GeSc2S4 (Cmme)

This crystal was derived from GeBi2Te4 (I-4m2; itself made from GeSb2Te4 by substitution) by replacing Te by S, then replacing Bi by Sc, then rearranging the Ge and Sc atoms into a pattern of space group Cmme.

Method
We optimised the atoms and lattice with plane-wave r2SCAN in VASP, keeping the symmetry. We then ran the hybrid HSEsol (VASP) on the result. For comparison we relaxed it with PBEsol (VASP).

Computing times, on virtual CPUs of a shared Intel Xeon server
Method | k-points | One run
r2SCAN (VASP) | 5×5×4 | not given
r2SCAN (GPAW) | 5×5×4 | 62 min on 8 CPUs
PBEsol (VASP) | 5×5×4 | not given
MS2 (VASP) | 5×5×4 | not given
HSEsol (VASP) | 3×3×3 | not given
One run is the wall time to compute the 14-atom cell from scratch, at fixed geometry with those k-points, plus any analysis of its bands, orbitals and charges, which differs between methods.

A machine-learned potential finds that this structure, once disturbed, distorts and gains at least 8 meV per atom. The formation energy's elemental references include the S8 molecule. A review of the runs doubts the band gap, as the cell's symmetry or starting geometry may have kept it from a lower structure.

Structure
The crystal is orthorhombic, Cmme (No. 67), with a = 7.378 Å, b = 10.444 Å, c = 7.499 Å. Its sites are Ge 4a (1/4, 0, 0); Sc 4b (1/4, 0, 1/2), 4g (0, 3/4, 0.245); S 8m (0, 0.0070, 0.741), 4e (1/4, 1/4, 0), 4f (1/4, 1/4, 1/2). Sc has 6 S at 2.54 to 2.66 Å; Ge has 6 S at 2.61 to 2.68 Å.

Stability
At 0 K, the machine-learned potential PET-OMAD-S finds it unstable, with imaginary vibration at the zone centre (down to 110i cm⁻¹). In r2SCAN another ordering, of space group F222, lies 7 meV/atom lower.

Properties
Property | Method and value
Band gap (eV) | r2SCAN gives 0.50, HSEsol gives 0.84, PBEsol gives 0.21
Formation energy (eV/atom) | r2SCAN gives −1.527, PBEsol gives −1.399
Volume per atom (Å³) | r2SCAN gives 20.64, PBEsol gives 19.93
Harmonic-mean electron mass (m_e) | r2SCAN gives 0.618
Harmonic-mean hole mass (m_e) | r2SCAN gives 0.26

In r2SCAN the gap is indirect; the valence edge is mainly S p, Sc d and Ge s; the conduction edge is mainly Sc d. GLLB-SC in the program GPAW has no result, as it didn't converge within the allowed steps.